Relaxed structures: HfW3Mo4N8

The amount of C in HfW3Mo4N8 was varied, by putting it in place of one N atom (site 5 of 8) in cells of 32 and 16 atoms. In each cell the atoms and the lattice relaxed.

HfW3Mo4N8 (Pm), relaxed in PBEsol:
{"group": "Pm", "cell": {"a": 4.96, "b": 2.858, "c": 11.38, "beta": 90.08}, "sites": [["Hf", "1b", 0.4936, 0.5, 0.2507], ["Mo", "1a", 0.0187, 0, 0.7491], ["Mo", "1a", 0.9826, 0, 0.5029], ["Mo", "1b", 0.5174, 0.5, 0.9977], ["Mo", "1b", 0.5201, 0.5, 0.5024], ["N", "1a", 0.3276, 0, 0.3835], ["N", "1a", 0.3332, 0, 0.8785], ["N", "1a", 0.6649, 0, 0.6324], ["N", "1a", 0.6729, 0, 0.1244], ["N", "1b", 0.1586, 0.5, 0.1181], ["N", "1b", 0.1709, 0.5, 0.6198], ["N", "1b", 0.8341, 0.5, 0.8678], ["N", "1b", 0.839, 0.5, 0.3744], ["W", "1a", 0.003, 0, 0.2511], ["W", "1a", 0.983, 0, 0.9973], ["W", "1b", 0.4802, 0.5, 0.7498]]}

HfW3Mo4N8 (Pm), relaxed in HSE06:
{"group": "Pm", "cell": {"a": 4.997, "b": 2.862, "c": 11.328, "beta": 90.04}, "sites": [["Hf", "1b", 0.4889, 0.5, 0.2514], ["Mo", "1a", 0.0274, 0, 0.7481], ["Mo", "1a", 0.9754, 0, 0.5021], ["Mo", "1b", 0.5261, 0.5, 0.9981], ["Mo", "1b", 0.5297, 0.5, 0.5035], ["N", "1a", 0.3275, 0, 0.3853], ["N", "1a", 0.3327, 0, 0.8807], ["N", "1a", 0.666, 0, 0.6338], ["N", "1a", 0.6722, 0, 0.1266], ["N", "1b", 0.1575, 0.5, 0.1156], ["N", "1b", 0.1728, 0.5, 0.618], ["N", "1b", 0.8357, 0.5, 0.8662], ["N", "1b", 0.8378, 0.5, 0.3735], ["W", "1a", 0.0069, 0, 0.2502], ["W", "1a", 0.9723, 0, 0.9965], ["W", "1b", 0.4713, 0.5, 0.7505]]}

C substituting for N (site 5 of 8) in HfW3Mo4N8 (Pm), 6.25% C, relaxed in r2SCAN:
32
Lattice="0 -5.7656 0 5.0494 -2.8828 -0.006 -0.0139 2.8828 11.3673" pbc="T T T"
N 0.804 -4.328 1.303
N 0.804 -1.437 1.303
C 3.412 -5.766 1.421
N 3.387 -2.883 1.441
W 0.011 -2.883 2.829
W 0.029 0 2.839
Hf 2.451 -4.316 2.856
Hf 2.451 -1.449 2.856
N 4.218 -4.334 4.229
N 4.218 -1.432 4.229
N 1.657 -2.883 4.416
N 1.629 0 4.37
Mo 4.927 -5.766 5.706
Mo 2.662 -4.387 5.72
Mo 4.915 -2.883 5.699
Mo 2.662 -1.379 5.72
N 0.865 -4.32 7.019
N 0.865 -1.446 7.019
N 3.353 -2.883 7.185
N 3.353 -5.766 7.262
W 2.367 -4.267 8.531
Mo 0.13 -2.883 8.509
W 2.367 -1.499 8.531
Mo 0.137 0 8.499
N 4.207 -4.315 9.834
N 4.207 -1.451 9.834
N 1.645 -2.883 10.048
N 1.696 0 9.954
W 4.913 -2.883 11.331
W 4.885 0 11.324
Mo 2.656 -4.31 11.352
Mo 2.656 -1.455 11.352

C substituting for N (site 5 of 8) in HfW3Mo4N8 (Pm), 6.25% C, relaxed in PBEsol:
32
Lattice="0 -5.7169 0 4.9697 -2.8584 -0.0061 -0.0139 2.8584 11.3854" pbc="T T T"
C 3.366 -5.717 1.387
N 0.796 -4.292 1.352
N 3.349 -2.858 1.409
N 0.796 -1.425 1.352
W 4.958 -5.717 2.844
Hf 2.446 -4.281 2.855
Hf 2.446 -1.436 2.855
W 0.003 0 2.858
N 4.162 -4.292 4.259
N 4.162 -1.425 4.259
N 1.625 -2.858 4.387
N 1.612 0 4.36
Mo 4.881 -5.717 5.721
Mo 2.573 -4.302 5.717
Mo 4.879 -2.858 5.721
Mo 2.573 -1.415 5.717
N 0.838 -4.288 7.058
N 0.838 -1.429 7.058
N 3.297 -5.717 7.21
N 3.291 -2.858 7.18
W 2.383 -4.272 8.531
Mo 0.08 -2.858 8.53
W 2.383 -1.444 8.531
Mo 0.07 0 8.528
N 4.132 -4.283 9.888
N 4.132 -1.434 9.888
N 1.661 0 9.947
N 1.644 -2.858 9.998
Mo 2.534 -4.274 11.36
W 4.907 -2.858 11.356
Mo 2.534 -1.443 11.36
W 4.883 0 11.354

C substituting for N (site 5 of 8) in HfW3Mo4N8 (Pm), 6.25% C, relaxed in HSE06:
32
Lattice="0 -5.7362 0 5.0158 -2.8681 -0.0067 -0.0155 2.8681 11.3097" pbc="T T T"
N 0.791 -4.306 1.31
N 0.791 -1.43 1.31
C 3.387 -5.736 1.395
N 3.359 -2.868 1.424
Hf 2.446 -4.294 2.838
W 0.002 -2.868 2.822
Hf 2.446 -1.442 2.838
W 0.018 0 2.833
N 4.192 -4.315 4.224
N 4.192 -1.421 4.224
N 1.616 0 4.343
N 1.644 -2.868 4.387
Mo 4.892 -5.736 5.683
Mo 2.644 -4.38 5.69
Mo 4.883 -2.868 5.675
Mo 2.644 -1.356 5.69
N 0.858 -4.294 6.99
N 0.858 -1.442 6.99
N 3.328 -2.868 7.125
N 3.332 -5.736 7.216
W 2.353 -4.229 8.484
Mo 0.126 -2.868 8.469
W 2.353 -1.508 8.484
Mo 0.125 0 8.455
N 4.182 -4.293 9.79
N 4.182 -1.443 9.79
N 1.687 0 9.885
N 1.634 -2.868 9.995
Mo 2.632 -4.299 11.285
W 4.89 -2.868 11.272
Mo 2.632 -1.437 11.285
W 4.856 0 11.268

C substituting for N (site 5 of 8) in HfW3Mo4N8 (Pm), 12.5% C, relaxed in r2SCAN:
16
Lattice="0 -2.8899 0 -5.0607 0 0.0088 0.0202 0 -11.3584" pbc="T T T"
N -4.231 -1.445 -10.046
C -1.622 0 -9.931
Hf -2.59 -1.445 -8.489
W -5.038 0 -8.528
N -0.816 -1.445 -7.125
N -3.399 0 -6.946
Mo -0.12 0 -5.657
Mo -2.372 -1.445 -5.631
N -4.18 -1.445 -4.339
N -1.685 0 -4.128
Mo -4.904 0 -2.858
W -2.68 -1.445 -2.827
N -0.825 -1.445 -1.522
N -3.359 0 -1.376
Mo -2.387 -1.445 -0.004
W -0.135 0 -0.032

C substituting for N (site 5 of 8) in HfW3Mo4N8 (Pm), 12.5% C, relaxed in PBEsol:
16
Lattice="0 -2.8638 0 -4.9798 0 0.0042 0.0097 0 -11.3785" pbc="T T T"
N -4.167 -1.432 -10.012
C -1.592 0 -9.993
Hf -2.523 -1.432 -8.51
W -0.009 0 -8.535
N -0.798 -1.432 -7.116
N -3.344 0 -6.988
Mo -2.388 -1.432 -5.654
Mo -0.084 0 -5.657
N -4.128 -1.432 -4.321
N -1.662 0 -4.179
Mo -4.887 0 -2.856
W -2.583 -1.432 -2.849
N -0.83 -1.432 -1.481
N -3.302 0 -1.427
Mo -2.454 -1.432 -0.016
W -0.04 0 -0.026

C substituting for N (site 5 of 8) in HfW3Mo4N8 (Pm), 12.5% C, relaxed in HSE06:
16
Lattice="0 -2.8759 0 -5.0207 0 0.0065 0.0152 0 -11.3068" pbc="T T T"
N -4.203 -1.438 -9.989
C -1.608 0 -9.9
Hf -2.566 -1.438 -8.454
W 0.007 0 -8.488
N -0.811 -1.438 -7.075
N -3.377 0 -6.923
Mo -2.36 -1.438 -5.607
Mo -0.122 0 -5.625
N -4.157 -1.438 -4.31
N -1.679 0 -4.125
W -2.655 -1.438 -2.824
Mo -4.874 0 -2.841
N -0.813 -1.438 -1.51
N -3.319 0 -1.387
Mo -2.384 -1.438 -0.015
W -0.118 0 -0.029
